Relaxed structures: Hf3TiFe8

In Hf3TiFe8, every Ti atom was replaced by V or Zr. Each began in the structure of Hf3TiFe8, and the atoms and the lattice relaxed within its symmetry.

Hf3TiFe8 (R3m), spin-polarized, relaxed in r2SCAN (doubtful):
{"group": "R3m", "cell": {"a": 4.938, "c": 24.188}, "sites": [["Fe", "3a", 0, 0, 0.1856], ["Fe", "3a", 0, 0, 0.6857], ["Fe", "9b", 0.0002, 0.5001, 0.9361], ["Fe", "9b", 0.0003, 0.5001, 0.4351], ["Hf", "3a", 0, 0, 0.4964], ["Hf", "3a", 0, 0, 0.8734], ["Hf", "3a", 0, 0, 0.9996], ["Ti", "3a", 0, 0, 0.3727]]}

Hf3VFe8 (R3m), spin-polarized, relaxed in PBEsol (doubtful):
{"group": "R3m", "cell": {"a": 4.803, "c": 23.561}, "sites": [["Fe", "3a", 0, 0, 0.1857], ["Fe", "3a", 0, 0, 0.686], ["Fe", "9b", 0.0004, 0.5002, 0.4345], ["Fe", "9b", 0.0007, 0.5004, 0.9369], ["Hf", "3a", 0, 0, 0.001], ["Hf", "3a", 0, 0, 0.4945], ["Hf", "3a", 0, 0, 0.8738], ["V", "3a", 0, 0, 0.3718]]}

Hf3ZrFe8 (R3m), spin-polarized, relaxed in PBEsol:
{"group": "R3m", "cell": {"a": 4.874, "c": 23.874}, "sites": [["Fe", "3a", 0, 0, 0.3145], ["Fe", "3a", 0, 0, 0.8145], ["Fe", "9b", 0.0008, 0.5004, 0.0647], ["Fe", "9b", 0.1668, 0.3336, 0.8974], ["Hf", "3a", 0, 0, 0.0021], ["Hf", "3a", 0, 0, 0.1269], ["Hf", "3a", 0, 0, 0.5018], ["Zr", "3a", 0, 0, 0.627]]}
